BTeF (Amm2)

This crystal was derived from BSF (Amm2) by replacing S by Te.

How was it computed?
HSE06+D3: hybrid DFT (VASP), gave the structure
r2SCAN+D3(BJ): meta-GGA DFT (our DFT code), relaxed for itself
RPA@r2SCAN: random-phase approximation (VASP), at the HSE06+D3 geometry

Computing times, on virtual CPUs of a shared AMD EPYC server
Method | k-points | One run
HSE06+D3 (VASP) | 5×4×4 | not given
r2SCAN+D3(BJ) (our DFT code) | 9×7×7 | 27 s on 1 CPU
mBEEF (VASP) | 9×7×7 | not given
mBJ (VASP) | 9×7×7 | not given
DD-r2SCANH (VASP) | 5×4×4 | not given
RPA@r2SCAN (VASP) | n/a | not given
One run is the wall time to compute the 3-atom cell from scratch, at fixed geometry with those k-points, plus any analysis of its bands, orbitals and charges, which differs between methods. One run of DD-r2SCANH (VASP) leaves out the run for its permittivity. Semilocal runs correct the energies, forces and stresses of HSE06+D3 (VASP) for a coarse k-mesh, and a single run's time leaves them out. The RPA's time for a cell covers about twenty starts of its program, on the primitive cell and several k-meshes, which count as one run.

Spin-orbit coupling is left out of the properties listed below, though the crystal holds Te. The RPA's numerical error is about 5 meV per atom in a crystal with a clear gap and 15 in one without, or at times three times that, so it doesn't resolve smaller differences. HSE06+D3 (VASP): In tests on layered crystals, this functional mostly had a layer's own lattice within 1%, but put the layers 2 to 3% too far apart. The HSE06+D3 k-mesh is coarse, which can put its gap about 0.05 eV off.

What does the calculation predict?
Method | Band gap (eV) | Formation energy (eV/atom) | Volume per atom (Å³) | Harmonic-mean electron mass (m_e)
HSE06+D3 | 2.14 | n/a | 25.71 | n/a
r2SCAN+D3(BJ) | 1.47 | −1.029 | 24.10 | 0.528
RPA@r2SCAN | n/a | −0.991 | n/a | n/a

In HSE06+D3 the gap is indirect. The hybrid DD-r2SCANH in the program VASP disagrees on the band gap, giving 3.00 eV. Local-orbital PBEsol+D3(BJ) in the program SIESTA disagrees on the band gap, giving 0.69 eV. The cohesive energies that follow leave out zero-point motion and spin-orbit coupling. Auxiliary-field quantum Monte Carlo (AFQMC, in our DFT code with VASP) gives a cohesive energy of 4.07 ± 0.05 eV/atom at the HSE06+D3 geometry, while PBEsol gives 4.52, r2SCAN gives 4.15, Hartree-Fock gives 2.72 and the RPA on Hartree-Fock's orbitals gives 3.78.

What is known of its stability?
At 0 K, HSE06+D3 finds no imaginary vibration at the zone centre, though rVV10 in our DFT code finds almost no stiffness against one strain.

Where are the atoms?
The crystal is orthorhombic (Amm2). Its primitive cell in POSCAR format:
BTeF
1.0
3.5269 0 0
0 3.7056 2.9507
0 -3.7056 2.9507
B F Te
1 1 1
Direct
0 0.987 0.987
0 0.7642 0.7642
0.5 0.2026 0.2026